Relaxed structures: FeSi2

In FeSi2, one Si atom in 16 (site 1 of 2) was replaced by F or Na. All runs used one cell of 24 atoms, in which the atoms and the lattice relaxed.

F substituting for Si (site 1 of 2) in FeSi2 (Cmce), 1 in 16, spin-polarized, relaxed in PBEsol:
24
Lattice="4.8982 -3.8955 0.0357 4.881 3.8728 0.0567 0.0729 0.022 7.7207" pbc="T T T"
Fe 2.124 0.018 0.058
Si 6.133 1.749 0.439
Si 3.611 1.782 0.409
Fe 4.868 -2.375 1.497
Si 6.114 -0.361 1.791
Si 3.627 -0.348 1.792
Si 1.209 -0.31 2.138
Si 8.526 -0.345 2.175
Fe 4.856 1.48 2.421
Si 3.647 -2.111 3.538
Si 6.135 -2.13 3.529
Fe 2.758 0.004 3.902
Fe 7.011 -0.022 3.901
Si 6.12 2.052 4.215
Si 3.62 2.158 4.282
Fe 4.909 -1.402 5.37
Si 8.667 0.375 5.657
F 1.63 0.015 5.785
Si 3.804 0.427 6.017
Si 6.246 0.362 6.032
Fe 4.937 2.405 6.289
Si 3.706 -1.728 7.357
Si 6.217 -1.733 7.379
Fe 7.75 0.029 7.782

Na substituting for Si (site 1 of 2) in FeSi2 (Cmce), 1 in 16, spin-polarized, relaxed in PBEsol:
24
Lattice="4.9572 -3.8669 -0.0023 4.9935 3.9132 0.0452 0.0339 0.0478 7.7806" pbc="T T T"
Fe 2.263 0.063 0.144
Si 3.744 1.811 0.438
Si 6.265 1.865 0.366
Fe 4.984 -2.361 1.486
Si 3.767 -0.335 1.795
Si 6.254 -0.256 1.768
Si 1.259 -0.347 2.161
Si 8.701 -0.275 2.158
Fe 4.985 1.539 2.43
Si 3.722 -2.121 3.546
Si 6.249 -2.059 3.458
Fe 2.87 -0.008 3.834
Fe 7.121 0.031 3.897
Si 6.257 2.125 4.244
Si 3.694 2.133 4.28
Fe 4.951 -1.37 5.384
Na 1.249 0.357 5.7
Si 8.638 0.386 5.665
Si 6.247 0.404 6.045
Si 3.775 0.406 6.06
Fe 4.904 2.352 6.318
Si 3.752 -1.697 7.402
Si 6.324 -1.635 7.491
Fe 7.838 0.121 7.813
